Relaxed structures: Pt2Si3

In Pt2Si3, every Si atom was replaced by Al or Ge. Each began in the structure of Pt2Si3, and the atoms and the lattice relaxed within its symmetry.

Pt2Si3 (P63/mmc), relaxed in rSCAN (VASP):
{"group": "P6_3/mmc", "cell": {"a": 3.91, "c": 12.019}, "sites": [["Pt", "4f", "1/3", "2/3", 0.1369], ["Si", "2b", 0, 0, 0.25], ["Si", "4f", "1/3", "2/3", 0.5646]]}

Pt2Si3 (P63/mmc), relaxed in r2SCAN-L (VASP):
{"group": "P6_3/mmc", "cell": {"a": 3.924, "c": 12.117}, "sites": [["Pt", "4f", "1/3", "2/3", 0.137], ["Si", "2b", 0, 0, 0.25], ["Si", "4f", "1/3", "2/3", 0.564]]}

Pt2Al3 (P63/mmc), relaxed in r2SCAN (VASP):
{"group": "P6_3/mmc", "cell": {"a": 3.912, "c": 12.799}, "sites": [["Al", "2b", 0, 0, 0.25], ["Al", "4f", "1/3", "2/3", 0.5614], ["Pt", "4f", "1/3", "2/3", 0.1405]]}

Pt2Al3 (P63/mmc), relaxed in PBEsol (GPAW):
{"group": "P6_3/mmc", "cell": {"a": 3.911, "c": 12.798}, "sites": [["Al", "2b", 0, 0, 0.25], ["Al", "4f", "1/3", "2/3", 0.5614], ["Pt", "4f", "1/3", "2/3", 0.1412]]}

Pt2Al3 (P63/mmc), relaxed in r2SCAN-L (VASP):
{"group": "P6_3/mmc", "cell": {"a": 3.916, "c": 12.875}, "sites": [["Al", "2b", 0, 0, 0.25], ["Al", "4f", "1/3", "2/3", 0.5604], ["Pt", "4f", "1/3", "2/3", 0.1401]]}

Pt2Ge3 (P63/mmc), relaxed in PBEsol (GPAW):
{"group": "P6_3/mmc", "cell": {"a": 4.048, "c": 12.409}, "sites": [["Ge", "2b", 0, 0, 0.25], ["Ge", "4f", "1/3", "2/3", 0.5682], ["Pt", "4f", "1/3", "2/3", 0.1407]]}

Pt2Ge3 (P63/mmc), relaxed in AM05 (VASP):
{"group": "P6_3/mmc", "cell": {"a": 4.043, "c": 12.376}, "sites": [["Ge", "2b", 0, 0, 0.25], ["Ge", "4f", "1/3", "2/3", 0.5682], ["Pt", "4f", "1/3", "2/3", 0.1406]]}

Pt2Ge3 (P63/mmc), relaxed in rSCAN (VASP):
{"group": "P6_3/mmc", "cell": {"a": 4.06, "c": 12.466}, "sites": [["Ge", "2b", 0, 0, 0.25], ["Ge", "4f", "1/3", "2/3", 0.5679], ["Pt", "4f", "1/3", "2/3", 0.1401]]}

Pt2Ge3 (P63/mmc), relaxed in r2SCAN-L (VASP):
{"group": "P6_3/mmc", "cell": {"a": 4.087, "c": 12.575}, "sites": [["Ge", "2b", 0, 0, 0.25], ["Ge", "4f", "1/3", "2/3", 0.5676], ["Pt", "4f", "1/3", "2/3", 0.1403]]}

Pt2Ge3 (P63/mmc), relaxed in LDA (SIESTA):
{"group": "P6_3/mmc", "cell": {"a": 4.036, "c": 12.403}, "sites": [["Ge", "2b", 0, 0, 0.25], ["Ge", "4f", "1/3", "2/3", 0.5679], ["Pt", "4f", "1/3", "2/3", 0.1413]]}

Pt2Ge3 (P63/mmc), held on the lattice of Pt2Si3, relaxed in r2SCAN (VASP):
{"group": "P6_3/mmc", "cell": {"a": 3.909, "c": 12.018}, "sites": [["Ge", "2b", 0, 0, 0.25], ["Ge", "4f", "1/3", "2/3", 0.5667], ["Pt", "4f", "1/3", "2/3", 0.1405]]}

Pt2Ge3 (P63/mmc), held on the lattice of Pt2Si3, relaxed in PBEsol (GPAW):
{"group": "P6_3/mmc", "cell": {"a": 3.908, "c": 11.995}, "sites": [["Ge", "2b", 0, 0, 0.25], ["Ge", "4f", "1/3", "2/3", 0.5674], ["Pt", "4f", "1/3", "2/3", 0.1409]]}

Pt2Ge3 (P63/mmc), held on the lattice of Pt2Si3, relaxed in r2SCAN-L (VASP):
{"group": "P6_3/mmc", "cell": {"a": 3.924, "c": 12.116}, "sites": [["Ge", "2b", 0, 0, 0.25], ["Ge", "4f", "1/3", "2/3", 0.5667], ["Pt", "4f", "1/3", "2/3", 0.1408]]}

Pt2Ge3 (P63/mmc), held on the lattice of Pt2Si3, relaxed in LDA (SIESTA):
{"group": "P6_3/mmc", "cell": {"a": 3.894, "c": 11.942}, "sites": [["Ge", "2b", 0, 0, 0.25], ["Ge", "4f", "1/3", "2/3", 0.5674], ["Pt", "4f", "1/3", "2/3", 0.1412]]}
